Relaxed structures: FePd2Ni5

Hydrostatic pressure was applied to FePd2Ni5. The atoms and the lattice relaxed at each pressure.

FePd2Ni5 (I4/mmm), spin-polarized, relaxed in r2SCAN+rVV10 (VASP):
{"group": "I4/mmm", "cell": {"a": 3.659, "c": 14.066}, "sites": [["Fe", "2a", 0, 0, 0], ["Ni", "2b", 0, 0, 0.5], ["Ni", "8g", 0, 0.5, 0.1158], ["Pd", "4e", 0, 0, 0.2523]]}

FePd2Ni5 (I4/mmm), at 1.5 GPa, spin-polarized, relaxed in PBEsol (VASP):
{"group": "I4/mmm", "cell": {"a": 3.635, "c": 13.963}, "sites": [["Fe", "2a", 0, 0, 0], ["Ni", "2b", 0, 0, 0.5], ["Ni", "8g", 0, 0.5, 0.1157], ["Pd", "4e", 0, 0, 0.2517]]}

FePd2Ni5 (I4/mmm), at 3 GPa, spin-polarized, relaxed in PBEsol (VASP):
{"group": "I4/mmm", "cell": {"a": 3.628, "c": 13.93}, "sites": [["Fe", "2a", 0, 0, 0], ["Ni", "2b", 0, 0, 0.5], ["Ni", "8g", 0, 0.5, 0.1157], ["Pd", "4e", 0, 0, 0.2517]]}

FePd2Ni5 (I4/mmm), at 6 GPa, spin-polarized, relaxed in PBEsol (VASP):
{"group": "I4/mmm", "cell": {"a": 3.613, "c": 13.865}, "sites": [["Fe", "2a", 0, 0, 0], ["Ni", "2b", 0, 0, 0.5], ["Ni", "8g", 0, 0.5, 0.1157], ["Pd", "4e", 0, 0, 0.2517]]}

FePd2Ni5 (I4/mmm), at 6 GPa, spin-polarized, relaxed in r2SCAN+rVV10 (VASP):
{"group": "I4/mmm", "cell": {"a": 3.629, "c": 13.921}, "sites": [["Fe", "2a", 0, 0, 0], ["Ni", "2b", 0, 0, 0.5], ["Ni", "8g", 0, 0.5, 0.1158], ["Pd", "4e", 0, 0, 0.2521]]}
